Crystal record: CuAg2Se (C2/m)

CuAg2Se was derived from Ag3O (P-31m) by replacing 33.3% of the Ag by Cu in an ordered pattern, then replacing O by Se.

How was it computed?
Structure relaxed by r2SCAN in our DFT code. Relaxed separately: PBEsol (VASP), LDA+U (our DFT code; an effective U of 5 eV on Cu d (orthogonalised atomic orbitals)) and the machine-learned potential MACE-MPA-0.

Computing times, on virtual CPUs of a shared AMD EPYC server
Method | k-points | One run
r2SCAN (our DFT code) | 7×7×6 | 1.9 min on 1 CPU
r2SCAN (VASP) | 7×7×6 | not given
PBEsol (VASP) | 7×7×6 | not given
LDA+U (our DFT code) | 7×7×6 | 66 s on 1 CPU
r2SCAN (our DFT code, second run) | 7×7×6 | 64 s on 1 CPU
HSE06 (our DFT code) | 6×6×5 | 1.7 min on 6 CPUs
MACE-MPA-0 | n/a | under 1 s on 1 CPU
One run is the wall time to compute the 8-atom cell from scratch, at fixed geometry with those k-points, plus any analysis of its bands, orbitals and charges, which differs between methods.

An atom moved by 1.0 Å as the cell relaxed, so its bonds may not be those that it was built with. The cell's proportions changed by 62% as it relaxed. The density of states is a broadened average over interpolated bands, and can be 20% or more from the value at the Fermi level itself.

Where are the atoms?
The crystal is monoclinic (C2/m). Its primitive cell in fractional coordinates:
a, b, c = 6.71, 6.042, 4.383 Å; α, β, γ = 65.88°, 100.6°, 116.76°
Se 0.3196 0.6598 0
Se 0.6804 0.3402 0
Ag 0.2531 0.9517 0.3359
Ag 0.7469 0.0483 0.6641
Ag 0.7469 0.6986 0.3359
Ag 0.2531 0.3014 0.6641
Cu 0 0.2235 0.1385
Cu 0 0.7765 0.8615

What is known of its stability?
At 0 K, MACE-MPA-0 finds no imaginary vibration in a supercell of 64 atoms.

What does the calculation predict?
Method | Formation energy (eV/atom) | Volume per atom (Å³) | Bulk modulus (GPa) | Density of states at E_F (states/eV per atom)
r2SCAN | −0.033 | 18.10 | n/a | 0.19
PBEsol | 0.018 | 17.27 | n/a | 0.22
LDA+U | n/a | 16.71 | n/a | 0.25
MACE-MPA-0 | −0.018 | 18.48 | 60 | n/a

It has no band gap in r2SCAN. It has none in HSE06 either.